Relaxed structures: Zr2S

In Zr2S, one S atom in 9 was replaced by Cl, Se or Te. All runs used one cell of 27 atoms, in which the atoms and the lattice relaxed.

Cl substituting for S in Zr2S (P-3m1), 1 in 9, relaxed in r2SCAN:
{"group": "R-3m", "cell": {"a": 10.558, "c": 17.079}, "sites": [["Cl", "3a", 0, 0, 0], ["S", "6c", 0, 0, 0.3334], ["S", "18f", 0, 0.332, 0], ["Zr", "18h", 0.1069, 0.5534, 0.5698], ["Zr", "18h", 0.111, 0.222, 0.2394], ["Zr", "18h", 0.111, 0.5555, 0.2392]]}

Cl substituting for S in Zr2S (P-3m1), 1 in 9, relaxed in PBEsol:
{"group": "R-3m", "cell": {"a": 10.573, "c": 16.483}, "sites": [["Cl", "3a", 0, 0, 0], ["S", "6c", 0, 0, 0.3332], ["S", "18f", 0, 0.3336, 0], ["Zr", "18h", 0.1072, 0.5536, 0.5746], ["Zr", "18h", 0.1109, 0.2218, 0.2422], ["Zr", "18h", 0.111, 0.5555, 0.2427]]}

Cl substituting for S in Zr2S (P-3m1), 1 in 9, relaxed in HSE06:
{"group": "R-3m", "cell": {"a": 10.491, "c": 17.023}, "sites": [["Cl", "3a", 0, 0, 0], ["S", "6c", 0, 0, 0.3334], ["S", "18f", 0, 0.3319, 0], ["Zr", "18h", 0.1068, 0.5534, 0.5702], ["Zr", "18h", 0.111, 0.2221, 0.2398], ["Zr", "18h", 0.1111, 0.2222, 0.5729]]}

Se substituting for S in Zr2S (P-3m1), 1 in 9, relaxed in r2SCAN:
{"group": "R-3m", "cell": {"a": 10.594, "c": 17.1}, "sites": [["S", "6c", 0, 0, 0.334], ["S", "18f", 0, 0.3329, 0], ["Se", "3a", 0, 0, 0], ["Zr", "18h", 0.1066, 0.5533, 0.5698], ["Zr", "18h", 0.1107, 0.5554, 0.2388], ["Zr", "18h", 0.1108, 0.2216, 0.2395]]}

Se substituting for S in Zr2S (P-3m1), 1 in 9, relaxed in PBEsol:
{"group": "R-3m", "cell": {"a": 10.588, "c": 16.586}, "sites": [["S", "6c", 0, 0, 0.334], ["S", "18f", 0, 0.333, 0], ["Se", "3a", 0, 0, 0], ["Zr", "18h", 0.1052, 0.5526, 0.573], ["Zr", "18h", 0.1107, 0.5554, 0.2422], ["Zr", "18h", 0.1108, 0.2217, 0.2428]]}

Se substituting for S in Zr2S (P-3m1), 1 in 9, relaxed in HSE06:
{"group": "R-3m", "cell": {"a": 10.533, "c": 17.033}, "sites": [["S", "6c", 0, 0, 0.334], ["S", "18f", 0, 0.3328, 0], ["Se", "3a", 0, 0, 0], ["Zr", "18h", 0.1066, 0.5533, 0.57], ["Zr", "18h", 0.1107, 0.5554, 0.2392], ["Zr", "18h", 0.1108, 0.2215, 0.2398]]}

Te substituting for S in Zr2S (P-3m1), 1 in 9, relaxed in r2SCAN:
{"group": "R-3m", "cell": {"a": 10.635, "c": 17.256}, "sites": [["S", "6c", 0, 0, 0.335], ["S", "18f", 0, 0.3329, 0], ["Te", "3a", 0, 0, 0], ["Zr", "18h", 0.1, 0.55, 0.5666], ["Zr", "18h", 0.1103, 0.5552, 0.2385], ["Zr", "18h", 0.1104, 0.2209, 0.2403]]}

Te substituting for S in Zr2S (P-3m1), 1 in 9, relaxed in PBEsol:
{"group": "R-3m", "cell": {"a": 10.597, "c": 16.813}, "sites": [["S", "6c", 0, 0, 0.3353], ["S", "18f", 0, 0.3323, 0], ["Te", "3a", 0, 0, 0], ["Zr", "18h", 0.0981, 0.549, 0.5684], ["Zr", "18h", 0.1099, 0.555, 0.2414], ["Zr", "18h", 0.1103, 0.2205, 0.2433]]}

Te substituting for S in Zr2S (P-3m1), 1 in 9, relaxed in HSE06:
{"group": "R-3m", "cell": {"a": 10.569, "c": 17.204}, "sites": [["S", "6c", 0, 0, 0.335], ["S", "18f", 0, 0.3325, 0], ["Te", "3a", 0, 0, 0], ["Zr", "18h", 0.1003, 0.5501, 0.5666], ["Zr", "18h", 0.1103, 0.5552, 0.2388], ["Zr", "18h", 0.1103, 0.2207, 0.2406]]}
